Crystal record: Ti2N (R-3m)

The starting structure is that of Mo2N (R-3m), with Mo replaced by Ti.

How was it computed?
Structure relaxed by PBEsol in the program VASP. Relaxed separately: the machine-learned potential PET-MAD-S 1.6.

Computing times, on virtual CPUs of a shared server
Method | k-points | One run
PBEsol (VASP) | 16×16×16 | 3.4 min on 1 CPU
PET-MAD-S 1.6 | n/a | under 1 s on 1 CPU
One run is the wall time to compute the 3-atom cell from scratch, at fixed geometry with those k-points, plus any analysis of its bands, orbitals and charges, which differs between methods.

The density of states is a broadened average over interpolated bands, and can be 20% or more from the value at the Fermi level itself. The Fermi velocity is from interpolated bands, which at times puts it 10 to 20% too low.

Where are the atoms?
The crystal is trigonal (R-3m). Its primitive cell in fractional coordinates:
a, b, c = 2.992, 2.992, 5.026 Å; α, β, γ = 90°, 107.31°, 120°
N 0 0 0
Ti 0.5088 0.2544 0.7632
Ti 0.4912 0.7456 0.2368

What does the calculation predict?
Property | PBEsol | PET-MAD-S 1.6
Formation energy (eV/atom) | −1.411 | −1.432
Volume per atom (Å³) | 12.19 | 12.45
Bulk modulus (GPa) | n/a | 167
Density of states at E_F (states/eV per atom) | 0.79 | n/a
Mean Fermi velocity (10⁵ m/s) | 3.1 | n/a

It has no band gap in PBEsol, and the states at the Fermi level are mainly Ti d.

What has been measured?
A sample of this composition has been made, with a cell that fits P42/mnm (quoted by Ji et al., 2018).

What is known of its stability?
At 0 K, PET-MAD-S 1.6 finds no imaginary vibration in a supercell of 24 atoms.